Relaxed structures from a DFT study of interstitial Cr in Ga2O3 (R-3c)

They can include metastable forms and reference structures, such as a clean host or a free molecule. Learned potentials proposed many of the starting structures, and made any amorphous part.

A periodic cell (CrGa76O114, charge +5, atomic moments summing to 0.9 μB), relaxed in r2SCAN:
191
Lattice="7.4783 10.0743 4.4812 12.4638 -1.4392 -4.4812 -4.9855 11.5135 -4.4812" pbc="T T T"
O 8.244 8.497 -7.82
O 5.747 10.22 -7.845
O 8.462 11.498 -7.844
Ga 7.484 10.067 -7.001
Ga 7.461 7.215 -6.422
Ga 4.975 11.485 -6.423
Ga 9.988 11.515 -6.428
O 9.247 4.493 -5.615
O 6.515 5.764 -5.597
O 4.241 7.056 -5.568
O 9.264 7.074 -5.628
O 1.708 8.701 -5.597
O 6.73 8.764 -5.588
O 11.703 8.776 -5.589
O 3.988 10.052 -5.61
O 8.989 10.095 -5.589
O 1.721 11.359 -5.595
O 6.709 11.358 -5.605
O 11.718 11.386 -5.601
O 4.227 13.06 -5.587
O 9.221 13.097 -5.619
O 6.499 14.326 -5.604
O 11.501 14.4 -5.593
O 9.274 15.727 -5.595
O 11.684 5.682 -5.456
Ga 7.471 4.319 -4.772
Ga 4.998 8.637 -4.771
Ga -0.021 8.698 -4.798
Ga 9.972 8.679 -4.763
Ga 2.472 12.939 -4.778
Ga 7.498 12.871 -4.794
Ga 12.483 12.942 -4.779
Ga 10.031 17.326 -4.796
Ga 12.441 1.343 -4.209
Ga 4.999 5.756 -4.173
Ga 9.888 5.831 -4.22
Ga -2.498 10.086 -4.174
Ga 2.501 10.088 -4.202
Ga 7.479 10.059 -4.173
Ga 12.474 10.077 -4.181
Ga 4.953 14.325 -4.157
Ga 10.044 14.399 -4.166
Ga 12.476 18.72 -4.175
Cr 12.455 4.335 -4.069
O 8.216 14.364 -3.505
O 5.84 15.923 -3.507
O 8.376 17.202 -3.508
O 8.458 0.007 -3.351
O 10.733 1.34 -3.367
O 13.215 2.947 -3.364
O 8.259 3.019 -3.373
O 5.964 4.312 -3.356
O 8.219 5.632 -3.362
O 10.744 7.304 -3.371
O 8.469 8.623 -3.364
O 13.442 8.615 -3.371
O 3.49 8.666 -3.376
O 0.763 9.891 -3.356
O 5.751 9.939 -3.352
O -1.73 11.641 -3.355
O 3.247 11.643 -3.363
O 13.227 11.647 -3.364
O 8.242 11.664 -3.356
O 0.98 12.943 -3.364
O -1.754 14.273 -3.373
O 13.221 14.261 -3.362
O 15.678 15.961 -3.378
O 13.445 17.283 -3.354
O 10.705 18.575 -3.357
O 10.921 4.378 -3.33
O 3.204 5.602 -3.33
O 13.28 5.629 -3.287
O 0.765 7.151 -3.271
O 5.728 7.323 -3.338
O -1.465 8.606 -3.327
O 10.736 9.942 -3.35
O 5.98 12.927 -3.342
O 10.958 12.955 -3.348
O 3.246 14.256 -3.345
O 10.743 15.986 -3.341
Ga -2.586 7.247 -2.59
Ga 2.585 7.249 -2.585
Ga 9.945 2.835 -2.469
Ga 4.99 2.872 -2.538
Ga 14.997 2.882 -2.489
Ga 7.466 7.196 -2.52
Ga 12.44 7.24 -2.479
Ga 0.003 11.517 -2.537
Ga 4.972 11.488 -2.529
Ga 9.986 11.518 -2.536
Ga 14.949 11.512 -2.537
Ga 2.488 15.817 -2.535
Ga 7.477 15.831 -2.52
Ga 12.492 15.833 -2.53
Ga 9.961 20.159 -2.538
Ga 0.001 5.752 -2.082
Ga 2.483 12.933 -1.951
Ga 7.454 12.899 -1.957
Ga 4.951 17.32 -1.956
Ga 10.032 17.276 -1.957
Ga 4.973 0.016 -1.948
Ga 2.547 4.269 -1.899
Ga 7.468 4.305 -1.944
Ga 5.008 8.643 -1.934
Ga 14.948 8.648 -1.943
Ga 0.019 8.703 -1.899
Ga 9.951 8.659 -1.939
Ga 17.385 12.929 -1.898
Ga 12.484 12.956 -1.949
Ga 0.03 17.273 -1.942
O 6.685 14.512 -1.176
O 9.016 15.805 -1.177
O 6.731 17.178 -1.177
O 4.213 1.584 -1.13
O 1.463 2.878 -1.137
O 6.497 2.867 -1.12
O 4.246 4.186 -1.108
O 9.222 4.173 -1.133
O 6.739 5.878 -1.107
O 11.648 5.918 -1.123
O 16.722 5.889 -1.126
O 3.986 7.156 -1.142
O 8.973 7.219 -1.125
O 13.958 7.201 -1.126
O 1.763 8.458 -1.131
O 6.718 8.5 -1.107
O 11.69 8.518 -1.108
O 16.678 8.495 -1.108
O 4.228 10.189 -1.114
O 9.205 10.231 -1.129
O 14.193 10.211 -1.119
O 1.507 11.49 -1.13
O 6.483 11.51 -1.088
O 11.471 11.54 -1.113
O 16.46 11.501 -1.108
O 4.217 12.791 -1.111
O 14.223 12.829 -1.129
O 9.176 12.881 -1.116
O 1.765 14.519 -1.113
O 11.74 14.528 -1.11
O 4.075 15.838 -1.114
O 1.765 17.137 -1.129
O 4.233 18.854 -1.087
O 6.475 20.172 -1.11
O -0.784 4.373 -0.991
O 1.585 5.762 -0.991
Ga 12.464 4.318 -0.711
Ga 2.492 1.43 -0.29
Ga 5.017 5.738 -0.281
Ga 9.892 5.782 -0.312
Ga 2.499 10.078 -0.288
Ga 7.473 10.065 -0.293
Ga 12.464 10.1 -0.296
Ga 17.416 10.056 -0.282
Ga 4.942 14.34 -0.318
Ga 10.035 14.382 -0.314
Ga 2.484 18.722 -0.293
Ga 7.477 15.832 -0.016
Ga 4.981 2.868 0.302
Ga 2.581 7.23 0.271
Ga 7.465 7.202 0.308
Ga 12.425 7.257 0.32
Ga 4.979 11.505 0.308
Ga 9.98 11.504 0.281
Ga 14.952 11.519 0.302
Ga 2.477 15.83 0.281
O 5.735 4.442 1.13
O 8.475 5.739 1.125
O 3.447 5.756 1.11
O 5.729 7.064 1.117
O 10.7 7.067 1.139
O 3.258 8.776 1.122
O 8.225 8.76 1.127
O 13.214 8.771 1.137
O 5.971 10.089 1.142
O 10.953 10.077 1.118
O 3.247 11.39 1.127
O 8.252 11.357 1.103
O 13.215 11.389 1.117
O 10.68 13.105 1.125
O 3.518 14.423 1.126
O 5.744 13.136 1.151
O 8.304 14.472 1.206
O 5.89 15.798 1.211
Ga 9.954 8.659 1.949
Ga 7.481 12.849 1.9
Ga 4.993 8.645 1.957
Ga 7.475 10.053 2.542
O 6.696 11.679 3.339
O 6.495 8.644 3.373
O 9.202 9.953 3.364

A periodic cell (CrGa76O114, charge +3, atomic moments summing to 2.7 μB), relaxed in r2SCAN:
191
Lattice="7.4783 10.0743 4.4812 12.4638 -1.4392 -4.4812 -4.9855 11.5135 -4.4812" pbc="T T T"
O 8.236 8.501 -7.826
O 5.741 10.208 -7.839
O 8.466 11.509 -7.842
Ga 7.47 10.073 -7.018
Ga 7.471 7.194 -6.429
Ga 4.995 11.519 -6.424
Ga 9.963 11.522 -6.437
O 9.245 4.462 -5.596
O 6.506 5.752 -5.602
O 11.63 5.824 -5.593
O 9.244 7.042 -5.587
O 4.236 7.061 -5.592
O 11.688 8.603 -5.593
O 1.758 8.767 -5.641
O 6.736 8.758 -5.588
O 4.013 10.073 -5.598
O 8.979 10.094 -5.607
O 11.703 11.348 -5.596
O 1.751 11.397 -5.611
O 6.724 11.379 -5.599
O 4.23 13.083 -5.604
O 9.209 13.091 -5.608
O 6.49 14.376 -5.603
O 11.473 14.395 -5.602
O 9.208 15.729 -5.622
Ga 12.475 4.237 -4.801
Ga 7.465 4.305 -4.783
Ga 4.992 8.631 -4.78
Ga 9.892 8.669 -4.799
Ga 7.475 12.942 -4.77
Ga 2.496 12.964 -4.782
Ga 12.458 12.969 -4.783
Ga 9.996 17.253 -4.745
Ga 12.461 7.197 -4.474
Ga 12.469 1.422 -4.182
Ga 4.995 5.75 -4.195
Ga 9.903 5.708 -4.161
Ga -2.521 10.089 -4.215
Ga 2.514 10.093 -4.217
Ga 7.459 10.079 -4.179
Ga 12.456 10.157 -4.159
Ga 4.98 14.382 -4.185
Ga 9.971 14.377 -4.183
Ga 12.474 18.711 -4.185
O 0.821 7.312 -3.467
O -1.56 8.585 -3.465
O 0.733 10.014 -3.466
O 8.47 0.005 -3.372
O 10.737 1.317 -3.361
O 8.249 3.02 -3.374
O 13.224 3.042 -3.368
O 5.971 4.318 -3.364
O 10.99 4.334 -3.375
O 3.261 5.61 -3.363
O 8.209 5.63 -3.354
O 13.243 5.779 -3.351
O 5.728 7.327 -3.355
O 8.483 8.616 -3.366
O 5.731 9.94 -3.361
O 10.721 9.903 -3.374
O 8.234 11.632 -3.361
O 13.232 11.663 -3.353
O 10.953 12.932 -3.374
O 0.988 12.977 -3.362
O 5.968 12.951 -3.358
O 8.234 14.249 -3.371
O -1.734 14.253 -3.353
O 3.247 14.264 -3.362
O 13.213 14.258 -3.363
O 5.724 15.948 -3.355
O 10.729 15.949 -3.365
O 15.687 15.96 -3.36
O 13.442 17.27 -3.36
O 10.744 18.571 -3.355
O 10.844 7.23 -3.349
O 3.44 8.647 -3.338
O 13.304 8.581 -3.35
O -1.732 11.614 -3.337
O 3.24 11.645 -3.347
O 8.47 17.25 -3.324
Ga -2.545 7.187 -2.564
Ga 2.524 7.159 -2.567
Ga 0.015 11.566 -2.565
Ga 4.983 2.891 -2.539
Ga 9.973 2.876 -2.533
Ga 14.962 2.869 -2.524
Ga 7.463 7.196 -2.524
Ga 4.986 11.521 -2.54
Ga 9.964 11.513 -2.533
Ga 14.962 11.525 -2.523
Ga 2.481 15.826 -2.54
Ga 7.465 15.795 -2.547
Ga 12.469 15.825 -2.54
Ga 10.005 20.156 -2.547
Ga 0 8.638 -2.4
Cr 12.464 7.196 -2.102
Ga 4.995 8.636 -1.957
Ga 17.444 12.945 -1.957
Ga 2.492 12.96 -1.95
Ga 4.995 0.036 -1.938
Ga 2.497 4.318 -1.95
Ga 7.474 4.311 -1.944
Ga 12.452 4.276 -1.922
Ga 14.998 8.646 -1.917
Ga 9.941 8.663 -1.92
Ga 7.476 12.94 -1.94
Ga 12.457 12.959 -1.944
Ga 9.991 17.243 -1.937
Ga 0.005 17.272 -1.941
Ga 4.947 17.262 -1.938
O 6.709 17.118 -1.16
O 6.481 20.171 -1.159
O 4.227 1.581 -1.109
O 1.509 2.898 -1.109
O 6.492 2.882 -1.125
O -0.768 4.171 -1.129
O 4.226 4.2 -1.12
O 9.22 4.19 -1.138
O 1.743 5.928 -1.107
O 6.727 5.892 -1.121
O 16.686 5.893 -1.137
O 3.974 7.218 -1.116
O 9.016 7.185 -1.141
O 6.73 8.505 -1.127
O 16.712 8.509 -1.121
O 1.603 8.603 -1.113
O 4.249 10.203 -1.128
O 9.205 10.217 -1.122
O 14.179 10.185 -1.14
O 1.474 11.501 -1.107
O 6.489 11.513 -1.12
O 11.48 11.506 -1.137
O 16.464 11.507 -1.126
O 4.214 12.814 -1.108
O 9.213 12.821 -1.121
O 14.2 12.814 -1.12
O 1.726 14.516 -1.121
O 6.713 14.513 -1.116
O 11.708 14.523 -1.125
O 3.992 15.826 -1.11
O 8.99 15.81 -1.129
O 1.735 17.138 -1.124
O 4.209 18.847 -1.128
O 11.731 5.828 -1.012
O 14.012 7.245 -1.01
O 11.646 8.512 -1.01
Ga 7.473 18.71 -0.537
Ga 2.489 1.452 -0.298
Ga 9.943 5.74 -0.266
Ga 5 5.754 -0.301
Ga 2.558 10.125 -0.319
Ga 7.469 10.081 -0.292
Ga 12.465 10.104 -0.264
Ga 17.462 10.079 -0.29
Ga 4.973 14.388 -0.298
Ga 9.975 14.382 -0.299
Ga 2.478 18.711 -0.299
Ga 4.984 2.895 0.289
Ga 2.569 7.164 0.322
Ga 7.466 7.201 0.298
Ga 4.996 11.527 0.3
Ga 9.967 11.522 0.296
Ga 14.968 11.52 0.3
Ga 2.478 15.828 0.289
Ga 7.477 15.801 0.266
Ga 12.463 7.194 0.512
O 5.737 4.455 1.119
O 3.483 5.737 1.128
O 8.446 5.758 1.115
O 5.723 7.076 1.107
O 3.217 8.792 1.108
O 8.224 8.77 1.109
O 5.956 10.081 1.118
O 10.949 10.093 1.126
O 3.217 11.372 1.115
O 8.232 11.381 1.121
O 13.226 11.394 1.116
O 5.74 13.093 1.12
O 10.727 13.083 1.121
O 3.477 14.403 1.127
O 8.461 14.398 1.136
O 5.763 15.725 1.144
O 10.703 7.064 1.157
O 13.228 8.784 1.157
Ga 4.99 8.642 1.948
Ga 9.946 8.66 1.936
Ga 7.482 12.945 1.941
Ga 7.47 10.08 2.536
O 6.496 8.638 3.359
O 9.21 9.956 3.365
O 6.726 11.648 3.36

A periodic cell (CrGa32O48, charge +5, net moment 1 μB), relaxed in HSE06:
81
Lattice="-4.9855 -8.6352 0 -9.971 0 0 -4.9855 -2.8784 -8.9624" pbc="T T T"
Ga -14.942 -8.689 -8.603
Ga -9.919 -8.612 -8.614
Ga -12.499 -4.301 -8.614
O -11.727 -8.684 -7.9
O -14.099 -7.088 -7.904
O -11.533 -5.831 -7.902
O -13.911 -10.128 -7.769
O -8.959 -10.037 -7.84
O -16.66 -8.806 -7.839
O -9.191 -6.999 -7.771
O -6.617 -5.679 -7.791
O -14.258 -4.473 -7.766
O -9.065 -4.376 -7.783
O -6.719 -2.903 -7.782
O -11.754 -2.752 -7.835
Ga -7.437 -7.287 -7.07
Ga -10.06 -2.867 -7.087
Ga -4.916 -2.808 -7.069
Ga -12.452 -7.203 -6.799
Ga -7.472 -4.328 -6.608
Ga -17.445 -10.078 -6.411
Ga -12.478 -10.041 -6.345
Ga -14.893 -5.75 -6.343
Ga -9.98 -5.812 -6.347
O -15.929 -7.189 -5.66
O -10.698 -4.186 -5.651
O -15.664 -10.211 -5.633
O -10.717 -10.222 -5.647
O -8.232 -8.478 -5.618
O -13.466 -2.905 -5.615
O -13.206 -8.508 -5.544
O -10.946 -7.204 -5.54
O -13.201 -5.894 -5.542
O -8.222 -5.718 -5.487
O -5.915 -4.288 -5.48
O -8.258 -2.986 -5.461
Ga -9.98 -8.654 -4.767
Ga -14.943 -8.604 -4.772
Ga -12.434 -4.327 -4.77
Ga -7.498 -7.255 -4.234
Ga -4.926 -2.877 -4.217
Ga -10.01 -2.797 -4.25
Cr -7.496 -4.316 -4.06
Ga -12.448 -7.197 -4.024
O -6.468 -8.628 -3.421
O -9.193 -7.288 -3.362
O -6.697 -5.661 -3.38
O -8.995 -4.267 -3.353
O -4.016 -4.327 -3.37
O -11.696 -3.021 -3.421
O -9.179 -1.331 -3.371
O -4.233 -1.297 -3.413
O -11.472 -8.668 -3.319
O -14.21 -7.308 -3.322
O -11.661 -5.612 -3.322
O -6.647 -3.028 -3.272
Ga -2.482 -1.437 -2.754
Ga -4.943 -5.731 -2.455
Ga -7.492 -1.441 -2.458
Ga -9.966 -5.813 -2.429
Ga -14.941 -8.607 -1.953
Ga -12.427 -4.336 -1.952
Ga -9.988 -8.659 -1.948
O -8.215 -8.736 -1.208
O -3.271 -2.763 -1.208
O -10.917 -1.465 -1.208
O -13.227 -8.784 -1.095
O -10.698 -7.092 -1.079
O -5.751 -7.083 -1.087
O -8.462 -5.791 -1.054
O -13.427 -5.738 -1.091
O -10.71 -4.432 -1.089
O -5.935 -1.449 -1.066
O -5.691 -4.46 -1.04
O -8.249 -2.726 -1.05
Ga -7.465 -4.319 -0.569
Ga -12.458 -7.203 -0.323
Ga -7.472 -7.244 -0.294
Ga -9.997 -2.853 -0.291
Ga -4.935 -2.872 -0.299
Ga -2.483 -1.443 -0.107

A periodic cell (CrGa32O48, charge +4, net moment 2 μB), relaxed in HSE06:
81
Lattice="-4.9855 -8.6352 0 -9.971 0 0 -4.9855 -2.8784 -8.9624" pbc="T T T"
Ga -7.487 -4.293 -8.706
Ga -12.45 -4.195 -8.651
Ga -9.902 -8.665 -8.632
Ga -15.054 -8.646 -8.635
O -8.972 -10.087 -7.868
O -13.942 -10.017 -7.91
O -16.746 -8.734 -7.862
O -11.7 -8.566 -7.885
O -14.073 -7.126 -7.89
O -9.267 -7.014 -7.901
O -11.639 -5.806 -7.903
O -6.481 -5.74 -7.876
O -14.193 -4.473 -7.927
O -9.246 -4.434 -7.879
O -11.693 -2.684 -7.866
O -6.733 -2.694 -7.882
Ga -7.498 -7.167 -7.064
Ga -4.977 -2.865 -7.077
Ga -9.972 -2.835 -7.078
Ga -12.457 -7.16 -6.589
Ga -12.474 -10.049 -6.458
Ga -14.958 -5.728 -6.464
Ga -17.456 -10.042 -6.421
Ga -9.956 -5.718 -6.444
O -10.737 -10.149 -5.669
O -15.922 -7.167 -5.655
O -8.224 -5.854 -5.654
O -5.7 -4.137 -5.703
O -8.501 -2.844 -5.685
O -15.704 -10.161 -5.644
O -8.256 -8.459 -5.639
O -10.75 -4.176 -5.648
O -13.447 -2.859 -5.637
O -13.201 -8.532 -5.523
O -10.911 -7.107 -5.515
O -13.285 -5.849 -5.52
Ga -7.441 -4.254 -5.138
Ga -14.98 -8.601 -4.781
Ga -9.97 -8.62 -4.783
Ga -12.467 -4.271 -4.778
Ga -10.014 -2.806 -4.27
Ga -4.954 -2.84 -4.25
Ga -7.503 -7.201 -4.249
Ga -12.474 -7.167 -3.983
O -6.687 -5.559 -3.485
O -6.784 -2.959 -3.537
O -6.504 -8.589 -3.389
O -9.021 -4.322 -3.415
O -4.046 -4.273 -3.352
O -11.702 -2.987 -3.388
O -9.222 -1.316 -3.359
O -4.25 -1.282 -3.392
O -11.464 -8.607 -3.338
O -14.222 -7.315 -3.331
O -9.193 -7.271 -3.348
O -11.736 -5.578 -3.323
Ga -7.486 -1.395 -2.577
Ga -2.5 -1.41 -2.598
Ga -10.025 -5.773 -2.526
Ga -4.958 -5.737 -2.543
Cr -7.524 -4.309 -2.48
Ga -14.974 -8.603 -1.961
Ga -9.98 -8.632 -1.962
Ga -12.462 -4.279 -1.957
O -8.258 -8.774 -1.155
O -8.307 -5.662 -1.202
O -5.939 -4.303 -1.232
O -8.241 -2.943 -1.239
O -3.231 -2.723 -1.154
O -10.975 -1.388 -1.157
O -13.225 -8.778 -1.139
O -10.712 -7.037 -1.123
O -5.748 -6.99 -1.123
O -13.486 -5.705 -1.122
O -10.702 -4.448 -1.114
O -6.017 -1.44 -1.133
Ga -7.487 -7.257 -0.372
Ga -10.048 -2.814 -0.367
Ga -4.932 -2.814 -0.367
Ga -12.478 -7.173 -0.325
Ga -7.492 -4.306 -0.043

A periodic cell (CrGa32O48, charge +3, net moment 3 μB), relaxed in HSE06:
81
Lattice="-4.9855 -8.6352 0 -9.971 0 0 -4.9855 -2.8784 -8.9624" pbc="T T T"
Ga -9.983 -8.657 -8.688
Ga -12.494 -4.307 -8.688
Ga -7.471 -4.308 -8.688
Ga -14.967 -8.635 -8.432
O -9.161 -7.075 -7.954
O -11.536 -5.811 -7.955
O -9.251 -4.384 -7.953
O -13.957 -10.068 -7.787
O -8.996 -10.069 -7.839
O -16.713 -8.794 -7.786
O -11.686 -8.743 -7.799
O -14.233 -7.043 -7.785
O -6.542 -5.74 -7.799
O -14.209 -4.454 -7.838
O -11.719 -2.786 -7.799
O -6.742 -2.746 -7.838
Ga -12.496 -7.198 -7.024
Ga -7.478 -7.214 -7.025
Ga -9.973 -2.859 -7.024
Ga -4.997 -2.879 -7.041
Ga -9.982 -5.757 -6.885
Ga -17.469 -10.075 -6.409
Ga -12.472 -10.084 -6.409
Ga -14.964 -5.752 -6.409
O -15.72 -10.237 -5.589
O -10.752 -10.235 -5.6
O -13.209 -8.492 -5.588
O -8.247 -8.473 -5.577
O -15.977 -7.186 -5.588
O -10.824 -7.125 -5.589
O -13.2 -5.907 -5.578
O -8.378 -5.804 -5.591
O -10.747 -4.349 -5.591
O -5.724 -4.19 -5.599
O -13.473 -2.854 -5.599
O -8.502 -2.898 -5.576
Ga -9.981 -8.715 -4.806
Ga -14.969 -8.637 -4.773
Ga -12.544 -4.283 -4.806
Ga -7.424 -4.278 -4.805
Cr -9.983 -5.758 -4.478
Ga -12.541 -7.238 -4.152
Ga -7.422 -7.234 -4.151
Ga -4.997 -2.88 -4.184
Ga -9.984 -2.801 -4.15
O -6.492 -8.662 -3.357
O -11.464 -8.619 -3.381
O -14.242 -7.327 -3.358
O -9.219 -7.167 -3.365
O -11.587 -5.711 -3.365
O -6.766 -5.61 -3.379
O -9.141 -4.391 -3.367
O -3.989 -4.331 -3.369
O -11.718 -3.043 -3.379
O -6.755 -3.024 -3.367
O -9.214 -1.282 -3.356
O -4.246 -1.28 -3.367
Ga -5.002 -5.765 -2.548
Ga -7.493 -1.433 -2.547
Ga -2.497 -1.442 -2.547
Ga -9.983 -5.76 -2.072
Ga -9.992 -8.658 -1.932
Ga -14.968 -8.637 -1.915
Ga -12.487 -4.302 -1.932
Ga -7.469 -4.318 -1.933
O -8.247 -8.731 -1.157
O -13.423 -5.776 -1.157
O -5.732 -4.474 -1.172
O -8.279 -2.773 -1.158
O -3.252 -2.723 -1.171
O -6.008 -1.448 -1.169
O -13.222 -8.77 -1.119
O -5.756 -7.062 -1.119
O -10.969 -1.447 -1.118
O -10.714 -7.133 -1.004
O -8.429 -5.705 -1.002
O -10.804 -4.442 -1.002
Ga -4.998 -2.882 -0.525
Ga -12.494 -7.208 -0.268
Ga -7.471 -7.209 -0.268
Ga -9.982 -2.859 -0.269

A periodic cell (CrGa32O48, charge +2, net moment 2 μB), relaxed in HSE06:
81
Lattice="-4.9855 -8.6352 0 -9.971 0 0 -4.9855 -2.8784 -8.9624" pbc="T T T"
Ga -9.975 -8.652 -8.679
Ga -12.474 -4.307 -8.679
Ga -7.462 -4.315 -8.678
Ga -14.956 -8.637 -8.494
O -9.172 -7.067 -7.913
O -11.506 -5.796 -7.913
O -9.235 -4.41 -7.911
O -13.953 -10.073 -7.816
O -8.986 -10.073 -7.847
O -16.701 -8.784 -7.815
O -11.691 -8.747 -7.817
O -14.215 -7.049 -7.815
O -6.518 -5.753 -7.817
O -14.198 -4.451 -7.845
O -11.7 -2.769 -7.817
O -6.726 -2.746 -7.845
Ga -12.486 -7.199 -7.013
Ga -7.468 -7.213 -7.012
Ga -9.96 -2.862 -7.012
Ga -4.984 -2.879 -7.033
Ga -9.973 -5.759 -6.774
Ga -17.453 -10.085 -6.418
Ga -12.452 -10.076 -6.418
Ga -14.961 -5.749 -6.418
O -15.707 -10.214 -5.601
O -10.729 -10.226 -5.602
O -13.216 -8.503 -5.601
O -8.225 -8.502 -5.609
O -15.944 -7.197 -5.6
O -10.892 -7.19 -5.557
O -13.216 -5.902 -5.609
O -8.266 -5.845 -5.556
O -10.75 -4.245 -5.558
O -5.723 -4.185 -5.601
O -13.458 -2.867 -5.602
O -8.469 -2.876 -5.608
Ga -9.95 -8.703 -4.789
Ga -14.956 -8.637 -4.777
Ga -12.53 -4.304 -4.789
Ga -7.43 -4.268 -4.788
Cr -9.969 -5.758 -4.474
Ga -12.511 -7.247 -4.173
Ga -7.409 -7.214 -4.173
Ga -4.984 -2.879 -4.185
Ga -9.988 -2.812 -4.172
O -6.482 -8.651 -3.36
O -11.471 -8.639 -3.355
O -14.219 -7.33 -3.361
O -9.188 -7.279 -3.404
O -11.68 -5.672 -3.405
O -6.725 -5.615 -3.353
O -9.042 -4.32 -3.405
O -3.998 -4.319 -3.362
O -11.714 -3.015 -3.355
O -6.723 -3.012 -3.361
O -9.21 -1.288 -3.36
O -4.232 -1.303 -3.361
Ga -4.981 -5.766 -2.543
Ga -7.486 -1.439 -2.544
Ga -2.486 -1.433 -2.543
Ga -9.971 -5.759 -2.182
Ga -9.979 -8.656 -1.95
Ga -12.475 -4.303 -1.951
Ga -14.956 -8.637 -1.928
Ga -7.457 -4.316 -1.95
O -13.214 -8.77 -1.116
O -8.24 -8.748 -1.143
O -5.744 -7.065 -1.116
O -13.424 -5.763 -1.144
O -5.727 -4.467 -1.147
O -8.25 -2.768 -1.144
O -3.24 -2.733 -1.147
O -10.954 -1.444 -1.115
O -5.987 -1.443 -1.146
O -10.707 -7.109 -1.049
O -8.436 -5.721 -1.048
O -10.77 -4.449 -1.049
Ga -4.985 -2.88 -0.465
Ga -12.48 -7.201 -0.283
Ga -7.467 -7.21 -0.283
Ga -9.966 -2.865 -0.283

A periodic cell (CrGa32O48, charge +5, net moment 1 μB), relaxed in DD-RSH-CAM:
81
Lattice="-4.9855 -8.6352 0 -9.971 0 0 -4.9855 -2.8784 -8.9624" pbc="T T T"
Ga -14.943 -8.688 -8.627
Ga -9.914 -8.61 -8.596
Ga -12.493 -4.295 -8.627
O -11.727 -8.681 -7.901
O -14.095 -7.093 -7.909
O -11.534 -5.842 -7.914
O -13.913 -10.122 -7.782
O -8.953 -10.039 -7.838
O -16.65 -8.807 -7.831
O -9.189 -6.993 -7.765
O -6.615 -5.678 -7.786
O -14.258 -4.469 -7.763
O -9.055 -4.377 -7.776
O -6.715 -2.911 -7.777
O -11.743 -2.749 -7.834
Ga -7.436 -7.292 -7.078
Ga -10.052 -2.863 -7.062
Ga -4.907 -2.804 -7.056
Ga -12.457 -7.2 -6.793
Ga -7.466 -4.326 -6.63
Ga -17.443 -10.088 -6.416
Ga -12.487 -10.03 -6.357
Ga -14.894 -5.759 -6.355
Ga -9.986 -5.805 -6.349
O -10.73 -10.225 -5.658
O -10.722 -4.192 -5.662
O -15.674 -10.222 -5.618
O -8.248 -8.485 -5.632
O -15.943 -7.188 -5.637
O -13.481 -2.906 -5.604
O -13.211 -8.505 -5.544
O -10.95 -7.204 -5.546
O -13.208 -5.9 -5.543
O -8.214 -5.695 -5.49
O -5.931 -4.318 -5.47
O -8.294 -2.97 -5.495
Ga -10.001 -8.665 -4.761
Ga -14.943 -8.619 -4.758
Ga -12.448 -4.333 -4.76
Ga -7.524 -7.312 -4.266
Ga -4.936 -2.877 -4.195
Ga -10.032 -2.819 -4.223
Cr -7.539 -4.242 -4.144
Ga -12.447 -7.197 -4.031
O -6.472 -8.641 -3.423
O -9.189 -7.291 -3.371
O -9.062 -4.278 -3.367
O -4.019 -4.337 -3.356
O -11.722 -3.023 -3.414
O -9.189 -1.328 -3.366
O -4.231 -1.289 -3.413
O -11.466 -8.658 -3.321
O -14.201 -7.313 -3.311
O -6.677 -5.715 -3.339
O -11.672 -5.614 -3.318
O -6.65 -2.973 -3.327
Ga -2.488 -1.437 -2.739
Ga -9.946 -5.78 -2.457
Ga -7.48 -1.449 -2.471
Ga -4.873 -5.749 -2.4
Ga -14.929 -8.619 -1.955
Ga -9.985 -8.647 -1.954
Ga -12.409 -4.327 -1.955
O -8.211 -8.738 -1.204
O -3.264 -2.762 -1.2
O -10.917 -1.467 -1.205
O -13.214 -8.782 -1.094
O -10.687 -7.072 -1.094
O -5.736 -7.088 -1.079
O -8.43 -5.782 -1.066
O -13.408 -5.732 -1.071
O -10.705 -4.426 -1.076
O -5.925 -1.443 -1.063
O -5.683 -4.47 -1.026
O -8.237 -2.715 -1.037
Ga -7.457 -4.307 -0.553
Ga -12.44 -7.207 -0.311
Ga -7.469 -7.243 -0.293
Ga -4.933 -2.872 -0.3
Ga -9.983 -2.847 -0.294
Ga -2.481 -1.441 -0.111
